Relaxed structures: VRuPtAu

In VRuPtAu, every Pt atom was replaced by Ni, Cu, Pd or Ag. Each began in the structure of VRuPtAu, and the atoms and the lattice relaxed within its symmetry.

VRuPtAu (Pmmm), spin-polarized, relaxed in OFR2 (VASP) (doubtful):
{"group": "Pmmm", "cell": {"a": 3.764, "b": 3.861, "c": 4.012}, "sites": [["Au", "1g", 0, 0.5, 0.5], ["Pt", "1d", 0.5, 0, 0.5], ["Ru", "1f", 0.5, 0.5, 0], ["V", "1a", 0, 0, 0]]}

VRuNiAu (Pmmm), spin-polarized, relaxed in PBEsol (our DFT code):
{"group": "Pmmm", "cell": {"a": 3.629, "b": 3.636, "c": 4.014}, "sites": [["Au", "1d", 0.5, 0, 0.5], ["Ni", "1g", 0, 0.5, 0.5], ["Ru", "1f", 0.5, 0.5, 0], ["V", "1a", 0, 0, 0]]}

VRuCuAu (Pmmm), spin-polarized, unstable to distortion according to a learned potential, relaxed in PBEsol (our DFT code):
{"group": "Pmmm", "cell": {"a": 3.533, "b": 3.677, "c": 4.19}, "sites": [["Au", "1d", 0.5, 0, 0.5], ["Cu", "1g", 0, 0.5, 0.5], ["Ru", "1f", 0.5, 0.5, 0], ["V", "1a", 0, 0, 0]]}

VRuPdAu (Pmmm), spin-polarized, unstable to distortion according to a learned potential, relaxed in PBEsol (our DFT code):
{"group": "Pmmm", "cell": {"a": 3.729, "b": 3.8, "c": 4.043}, "sites": [["Au", "1g", 0, 0.5, 0.5], ["Pd", "1d", 0.5, 0, 0.5], ["Ru", "1f", 0.5, 0.5, 0], ["V", "1a", 0, 0, 0]]}

VRuAgAu (Pmmm), spin-polarized, unstable to distortion according to a learned potential, relaxed in PBEsol (our DFT code):
{"group": "Pmmm", "cell": {"a": 3.724, "b": 3.778, "c": 4.238}, "sites": [["Ag", "1g", 0, 0.5, 0.5], ["Au", "1d", 0.5, 0, 0.5], ["Ru", "1f", 0.5, 0.5, 0], ["V", "1a", 0, 0, 0]]}

VRuAgAu (Pmmm), spin-polarized, unstable to distortion according to a learned potential, relaxed in OFR2 (VASP) (doubtful):
{"group": "Pmmm", "cell": {"a": 3.732, "b": 3.798, "c": 4.244}, "sites": [["Ag", "1g", 0, 0.5, 0.5], ["Au", "1d", 0.5, 0, 0.5], ["Ru", "1f", 0.5, 0.5, 0], ["V", "1a", 0, 0, 0]]}

VRuNiAu (Pmmm), held on the lattice of VRuPtAu, spin-polarized, relaxed in r2SCAN (our DFT code) (doubtful):
{"group": "Pmmm", "cell": {"a": 3.813, "b": 3.87, "c": 4.047}, "sites": [["Au", "1g", 0, 0.5, 0.5], ["Ni", "1d", 0.5, 0, 0.5], ["Ru", "1f", 0.5, 0.5, 0], ["V", "1a", 0, 0, 0]]}

VRuNiAu (Pmmm), held on the lattice of VRuPtAu, spin-polarized, relaxed in PBEsol (our DFT code):
{"group": "Pmmm", "cell": {"a": 3.757, "b": 3.851, "c": 3.997}, "sites": [["Au", "1g", 0, 0.5, 0.5], ["Ni", "1d", 0.5, 0, 0.5], ["Ru", "1f", 0.5, 0.5, 0], ["V", "1a", 0, 0, 0]]}
